Relaxed structures: Cu2InScO4

A uniaxial stress strained Cu2InScO4 along [0001]. Positive strain is tensile. The atoms and the rest of the lattice relaxed, so that the only stress is the imposed one.

Cu2InScO4 (P-31m), relaxed in PBE (VASP):
{"group": "P-31m", "cell": {"a": 5.731, "c": 11.583}, "sites": [["Cu", "6k", 0, 0.3353, 0.2517], ["In", "1b", 0, 0, 0.5], ["In", "2c", "1/3", "2/3", 0], ["O", "6k", 0, 0.325, 0.092], ["O", "6k", 0, 0.3421, 0.4109], ["Sc", "1a", 0, 0, 0], ["Sc", "2d", "1/3", "2/3", 0.5]]}

Cu2InScO4 (P-31m), -1.5% uniaxial strain along [0001], relaxed in PBE (VASP):
{"group": "P-31m", "cell": {"a": 5.766, "c": 11.409}, "sites": [["Cu", "6k", 0, 0.3351, 0.2517], ["In", "1b", 0, 0, 0.5], ["In", "2c", "1/3", "2/3", 0], ["O", "6k", 0, 0.3252, 0.0909], ["O", "6k", 0, 0.3418, 0.412], ["Sc", "1a", 0, 0, 0], ["Sc", "2d", "1/3", "2/3", 0.5]]}

Cu2InScO4 (P-31m), +1.5% uniaxial strain along [0001], relaxed in PBE (VASP):
{"group": "P-31m", "cell": {"a": 5.697, "c": 11.756}, "sites": [["Cu", "6k", 0, 0.3354, 0.2517], ["In", "1b", 0, 0, 0.5], ["In", "2c", "1/3", "2/3", 0], ["O", "6k", 0, 0.3248, 0.093], ["O", "6k", 0, 0.3425, 0.4099], ["Sc", "1a", 0, 0, 0], ["Sc", "2d", "1/3", "2/3", 0.5]]}

Cu2InScO4 (P-31m), +3% uniaxial strain along [0001], relaxed in PBE (VASP):
{"group": "P-31m", "cell": {"a": 5.666, "c": 11.93}, "sites": [["Cu", "6k", 0, 0.3355, 0.2517], ["In", "1b", 0, 0, 0.5], ["In", "2c", "1/3", "2/3", 0], ["O", "6k", 0, 0.3245, 0.0938], ["O", "6k", 0, 0.3428, 0.4092], ["Sc", "1a", 0, 0, 0], ["Sc", "2d", "1/3", "2/3", 0.5]]}

Cu2InScO4 (P-31m), +3% uniaxial strain along [0001], other dimensions held, relaxed in PBE (VASP):
{"group": "P-31m", "cell": {"a": 5.73, "c": 11.93}, "sites": [["Cu", "6k", 0, 0.3354, 0.2517], ["In", "1b", 0, 0, 0.5], ["In", "2c", "1/3", "2/3", 0], ["O", "6k", 0, 0.3246, 0.0932], ["O", "6k", 0, 0.3427, 0.4097], ["Sc", "1a", 0, 0, 0], ["Sc", "2d", "1/3", "2/3", 0.5]]}
